Relaxed structures: GaAl4N2P3

Biaxial strain was applied to GaAl4N2P3 in the (10-10) plane. Positive strain is tensile. Indices refer to the conventional cell of the ordered crystal (R3m). The atoms and the rest of the lattice relaxed, so that the only stress is the imposed one.

GaAl4N2P3 (R3m), relaxed in BEEF-vdW (VASP):
{"group": "R3m", "cell": {"a": 3.611, "c": 44.512}, "sites": [["Al", "3a", 0, 0, 0.2004], ["Al", "3a", 0, 0, 0.4043], ["Al", "3a", 0, 0, 0.8123], ["Al", "3a", 0, 0, 0.9967], ["Ga", "3a", 0, 0, 0.5894], ["N", "3a", 0, 0, 0.2426], ["N", "3a", 0, 0, 0.855], ["P", "3a", 0, 0, 0.0497], ["P", "3a", 0, 0, 0.4572], ["P", "3a", 0, 0, 0.6424]]}

GaAl4N2P3 (R3m), -1.6% biaxial strain in the (10-10) plane, relaxed in r2SCAN (VASP):
{"group": "Cm", "cell": {"a": 6.276, "b": 3.519, "c": 14.657, "beta": 98.69}, "sites": [["Al", "2a", 0.204, 0, 0.6012], ["Al", "2a", 0.3115, 0.5, 0.4375], ["Al", "2a", 0.4023, 0, 0.2126], ["Al", "2a", 0.4933, 0.5, 0.9891], ["Ga", "2a", 0.092, 0.5, 0.767], ["N", "2a", 0.2424, 0, 0.729], ["N", "2a", 0.3532, 0.5, 0.5666], ["P", "2a", 0.0505, 0, 0.1488], ["P", "2a", 0.1417, 0.5, 0.926], ["P", "2a", 0.4592, 0, 0.3722]]}

GaAl4N2P3 (R3m), -1.6% biaxial strain in the (10-10) plane, relaxed in PBEsol (VASP):
{"group": "Cm", "cell": {"a": 6.267, "b": 3.511, "c": 14.703, "beta": 98.69}, "sites": [["Al", "2a", 0.0078, 0, 0.0111], ["Al", "2a", 0.0975, 0.5, 0.7868], ["Al", "2a", 0.1873, 0, 0.5614], ["Al", "2a", 0.2967, 0.5, 0.3988], ["Ga", "2a", 0.4088, 0, 0.2339], ["N", "2a", 0.1456, 0, 0.4323], ["N", "2a", 0.2577, 0.5, 0.2709], ["P", "2a", 0.0397, 0.5, 0.6277], ["P", "2a", 0.3595, 0, 0.0753], ["P", "2a", 0.4494, 0.5, 0.8517]]}

GaAl4N2P3 (R3m), -1.6% biaxial strain in the (10-10) plane, relaxed in BEEF-vdW (VASP):
{"group": "Cm", "cell": {"a": 6.34, "b": 3.553, "c": 14.768, "beta": 98.67}, "sites": [["Al", "2a", 0.2043, 0, 0.6007], ["Al", "2a", 0.3106, 0.5, 0.4366], ["Al", "2a", 0.402, 0, 0.2125], ["Al", "2a", 0.4939, 0.5, 0.9897], ["Ga", "2a", 0.0929, 0.5, 0.7676], ["N", "2a", 0.2422, 0, 0.7286], ["N", "2a", 0.3517, 0.5, 0.5658], ["P", "2a", 0.0507, 0, 0.1493], ["P", "2a", 0.1428, 0.5, 0.9274], ["P", "2a", 0.4588, 0, 0.3718]]}

GaAl4N2P3 (R3m), -0.8% biaxial strain in the (10-10) plane, relaxed in r2SCAN (VASP):
{"group": "Cm", "cell": {"a": 6.233, "b": 3.548, "c": 14.763, "beta": 98.33}, "sites": [["Al", "2a", 0.2021, 0, 0.6014], ["Al", "2a", 0.312, 0.5, 0.4377], ["Al", "2a", 0.4034, 0, 0.2129], ["Al", "2a", 0.4949, 0.5, 0.9894], ["Ga", "2a", 0.0907, 0.5, 0.7672], ["N", "2a", 0.2427, 0, 0.7286], ["N", "2a", 0.3543, 0.5, 0.5663], ["P", "2a", 0.05, 0, 0.1487], ["P", "2a", 0.1418, 0.5, 0.9259], ["P", "2a", 0.4582, 0, 0.3721]]}

GaAl4N2P3 (R3m), -0.8% biaxial strain in the (10-10) plane, relaxed in PBEsol (VASP):
{"group": "Cm", "cell": {"a": 6.223, "b": 3.539, "c": 14.808, "beta": 98.3}, "sites": [["Al", "2a", 0.0057, 0, 0.0109], ["Al", "2a", 0.0966, 0.5, 0.7866], ["Al", "2a", 0.1872, 0, 0.5612], ["Al", "2a", 0.2982, 0.5, 0.3986], ["Ga", "2a", 0.4101, 0, 0.2337], ["N", "2a", 0.145, 0, 0.4327], ["N", "2a", 0.2575, 0.5, 0.2712], ["P", "2a", 0.041, 0.5, 0.6279], ["P", "2a", 0.3589, 0, 0.0754], ["P", "2a", 0.45, 0.5, 0.8519]]}

GaAl4N2P3 (R3m), -0.8% biaxial strain in the (10-10) plane, relaxed in BEEF-vdW (VASP):
{"group": "Cm", "cell": {"a": 6.296, "b": 3.582, "c": 14.875, "beta": 98.33}, "sites": [["Al", "2a", 0.0046, 0, 0.01], ["Al", "2a", 0.0968, 0.5, 0.7873], ["Al", "2a", 0.1885, 0, 0.5632], ["Al", "2a", 0.2979, 0.5, 0.3991], ["Ga", "2a", 0.4091, 0, 0.2322], ["N", "2a", 0.1465, 0, 0.4346], ["N", "2a", 0.2576, 0.5, 0.2718], ["P", "2a", 0.0419, 0.5, 0.6283], ["P", "2a", 0.3574, 0, 0.0727], ["P", "2a", 0.4497, 0.5, 0.8508]]}

GaAl4N2P3 (R3m), +0.8% biaxial strain in the (10-10) plane, relaxed in r2SCAN (VASP):
{"group": "Cm", "cell": {"a": 6.158, "b": 3.605, "c": 14.976, "beta": 97.64}, "sites": [["Al", "2a", 0.0023, 0, 0.0102], ["Al", "2a", 0.0945, 0.5, 0.7866], ["Al", "2a", 0.1865, 0, 0.562], ["Al", "2a", 0.3008, 0.5, 0.3983], ["Ga", "2a", 0.4124, 0, 0.2325], ["N", "2a", 0.1437, 0, 0.4345], ["N", "2a", 0.2573, 0.5, 0.2721], ["P", "2a", 0.0433, 0.5, 0.6281], ["P", "2a", 0.3584, 0, 0.0743], ["P", "2a", 0.4508, 0.5, 0.8514]]}

GaAl4N2P3 (R3m), +0.8% biaxial strain in the (10-10) plane, relaxed in PBEsol (VASP):
{"group": "Cm", "cell": {"a": 6.138, "b": 3.596, "c": 15.021, "beta": 97.58}, "sites": [["Al", "2a", 0.0018, 0, 0.0104], ["Al", "2a", 0.0943, 0.5, 0.7861], ["Al", "2a", 0.1867, 0, 0.561], ["Al", "2a", 0.3005, 0.5, 0.3982], ["Ga", "2a", 0.4121, 0, 0.2332], ["N", "2a", 0.1437, 0, 0.4335], ["N", "2a", 0.2569, 0.5, 0.2719], ["P", "2a", 0.0442, 0.5, 0.6281], ["P", "2a", 0.3584, 0, 0.0755], ["P", "2a", 0.4513, 0.5, 0.852]]}

GaAl4N2P3 (R3m), +0.8% biaxial strain in the (10-10) plane, relaxed in BEEF-vdW (VASP):
{"group": "Cm", "cell": {"a": 6.216, "b": 3.64, "c": 15.091, "beta": 97.67}, "sites": [["Al", "2a", 0.1989, 0, 0.6012], ["Al", "2a", 0.3135, 0.5, 0.4371], ["Al", "2a", 0.4057, 0, 0.2132], ["Al", "2a", 0.4978, 0.5, 0.9904], ["Ga", "2a", 0.0873, 0.5, 0.7682], ["N", "2a", 0.2424, 0, 0.7275], ["N", "2a", 0.3564, 0.5, 0.5646], ["P", "2a", 0.0494, 0, 0.1491], ["P", "2a", 0.142, 0.5, 0.9273], ["P", "2a", 0.4566, 0, 0.3714]]}

GaAl4N2P3 (R3m), +1.6% biaxial strain in the (10-10) plane, relaxed in r2SCAN (VASP):
{"group": "Cm", "cell": {"a": 6.124, "b": 3.634, "c": 15.084, "beta": 97.33}, "sites": [["Al", "2a", 0.0016, 0, 0.0101], ["Al", "2a", 0.094, 0.5, 0.7865], ["Al", "2a", 0.1858, 0, 0.5619], ["Al", "2a", 0.3015, 0.5, 0.3981], ["Ga", "2a", 0.4128, 0, 0.2324], ["N", "2a", 0.1426, 0, 0.4349], ["N", "2a", 0.2567, 0.5, 0.2724], ["P", "2a", 0.0442, 0.5, 0.6282], ["P", "2a", 0.359, 0, 0.0743], ["P", "2a", 0.4517, 0.5, 0.8514]]}

GaAl4N2P3 (R3m), +1.6% biaxial strain in the (10-10) plane, relaxed in PBEsol (VASP):
{"group": "Cm", "cell": {"a": 6.104, "b": 3.625, "c": 15.128, "beta": 97.23}, "sites": [["Al", "2a", 0.001, 0, 0.0103], ["Al", "2a", 0.0937, 0.5, 0.786], ["Al", "2a", 0.186, 0, 0.5609], ["Al", "2a", 0.3011, 0.5, 0.398], ["Ga", "2a", 0.4128, 0, 0.233], ["N", "2a", 0.143, 0, 0.4339], ["N", "2a", 0.2566, 0.5, 0.2722], ["P", "2a", 0.0449, 0.5, 0.6282], ["P", "2a", 0.3589, 0, 0.0755], ["P", "2a", 0.452, 0.5, 0.852]]}

GaAl4N2P3 (R3m), +1.6% biaxial strain in the (10-10) plane, relaxed in BEEF-vdW (VASP):
{"group": "Cm", "cell": {"a": 6.184, "b": 3.669, "c": 15.2, "beta": 97.38}, "sites": [["Al", "2a", 0.0016, 0, 0.0093], ["Al", "2a", 0.0937, 0.5, 0.7867], ["Al", "2a", 0.1855, 0, 0.5629], ["Al", "2a", 0.3021, 0.5, 0.3986], ["Ga", "2a", 0.4136, 0, 0.2316], ["N", "2a", 0.1423, 0, 0.4358], ["N", "2a", 0.2572, 0.5, 0.2728], ["P", "2a", 0.0439, 0.5, 0.6287], ["P", "2a", 0.3588, 0, 0.0727], ["P", "2a", 0.4513, 0.5, 0.8509]]}

GaAl4N2P3 (R3m), +1.6% biaxial strain in the (10-10) plane, other dimensions held, relaxed in r2SCAN (VASP):
{"group": "Cm", "cell": {"a": 6.195, "b": 3.634, "c": 15.103, "beta": 97.86}, "sites": [["Al", "2a", 0.1988, 0, 0.6019], ["Al", "2a", 0.3133, 0.5, 0.4379], ["Al", "2a", 0.4056, 0, 0.2133], ["Al", "2a", 0.4981, 0.5, 0.9898], ["Ga", "2a", 0.088, 0.5, 0.7676], ["N", "2a", 0.2434, 0, 0.7276], ["N", "2a", 0.3568, 0.5, 0.565], ["P", "2a", 0.0487, 0, 0.1488], ["P", "2a", 0.1416, 0.5, 0.9261], ["P", "2a", 0.4558, 0, 0.372]]}

GaAl4N2P3 (R3m), +1.6% biaxial strain in the (10-10) plane, other dimensions held, relaxed in PBEsol (VASP):
{"group": "Cm", "cell": {"a": 6.179, "b": 3.625, "c": 15.149, "beta": 97.81}, "sites": [["Al", "2a", 0.199, 0, 0.6019], ["Al", "2a", 0.313, 0.5, 0.4389], ["Al", "2a", 0.4061, 0, 0.2137], ["Al", "2a", 0.4988, 0.5, 0.9896], ["Ga", "2a", 0.0879, 0.5, 0.767], ["N", "2a", 0.2434, 0, 0.7278], ["N", "2a", 0.3564, 0.5, 0.5659], ["P", "2a", 0.0486, 0, 0.1482], ["P", "2a", 0.1418, 0.5, 0.9249], ["P", "2a", 0.4549, 0, 0.372]]}

GaAl4N2P3 (R3m), +1.6% biaxial strain in the (10-10) plane, other dimensions held, relaxed in BEEF-vdW (VASP):
{"group": "Cm", "cell": {"a": 6.255, "b": 3.669, "c": 15.218, "beta": 97.87}, "sites": [["Al", "2a", 0.1984, 0, 0.6013], ["Al", "2a", 0.3136, 0.5, 0.4369], ["Al", "2a", 0.4058, 0, 0.2131], ["Al", "2a", 0.4979, 0.5, 0.9906], ["Ga", "2a", 0.0874, 0.5, 0.7684], ["N", "2a", 0.243, 0, 0.7272], ["N", "2a", 0.3571, 0.5, 0.564], ["P", "2a", 0.0491, 0, 0.1493], ["P", "2a", 0.1416, 0.5, 0.9277], ["P", "2a", 0.4561, 0, 0.3715]]}
